Relaxed structures: CdS

In strained CdS, one Cd atom in 16 was replaced by Mn or In. All runs used one cell of 32 atoms, in which the atoms and the lattice normal to the strained plane relaxed.

CdS (Imm2), under -1% of biaxial strain in the (110) plane, relaxed in PBEsol (GPAW):
{"group": "Imm2", "cell": {"a": 4.083, "b": 4.145, "c": 5.775}, "sites": [["Cd", "2a", 0, 0, 0.0017], ["S", "2b", 0, 0.5, 0.2483]]}

Mn substituting for Cd in CdS (Imm2), under -1% of biaxial strain in the (110) plane, 1 in 16, spin-polarized, relaxed in PBEsol (GPAW):
{"group": "Fmm2", "cell": {"a": 16.333, "b": 16.453, "c": 11.549}, "sites": [["Cd", "4a", 0, 0, 0.4997], ["Cd", "8b", 0.25, 0.25, 0.4996], ["Cd", "8c", 0, 0.2482, 0.9988], ["Cd", "8d", 0.2482, 0, 0.0003], ["Cd", "16e", 0.1237, 0.1244, 0.7514], ["Cd", "16e", 0.1244, 0.1238, 0.2478], ["Mn", "4a", 0, 0, 0.9996], ["S", "8c", 0, 0.1188, 0.8817], ["S", "8c", 0, 0.1257, 0.3756], ["S", "8d", 0.1187, 0, 0.1191], ["S", "8d", 0.1257, 0, 0.6252], ["S", "16e", 0.1247, 0.2495, 0.6261], ["S", "16e", 0.2495, 0.1248, 0.3747]]}

In substituting for Cd in CdS (Imm2), under -1% of biaxial strain in the (110) plane, 1 in 16, relaxed in PBEsol (GPAW):
{"group": "Fmm2", "cell": {"a": 16.333, "b": 16.711, "c": 11.549}, "sites": [["Cd", "4a", 0, 0, 0.4986], ["Cd", "8b", 0.25, 0.25, 0.4986], ["Cd", "8c", 0, 0.2488, 0.5003], ["Cd", "8d", 0.2488, 0, 0.497], ["Cd", "16e", 0.1249, 0.1266, 0.25], ["Cd", "16e", 0.1264, 0.1248, 0.7474], ["In", "4a", 0, 0, 0.9991], ["S", "8c", 0, 0.1244, 0.8769], ["S", "8c", 0, 0.1249, 0.3764], ["S", "8d", 0.1245, 0, 0.126], ["S", "8d", 0.125, 0, 0.6261], ["S", "16e", 0.1251, 0.2498, 0.6263], ["S", "16e", 0.25, 0.125, 0.8763]]}
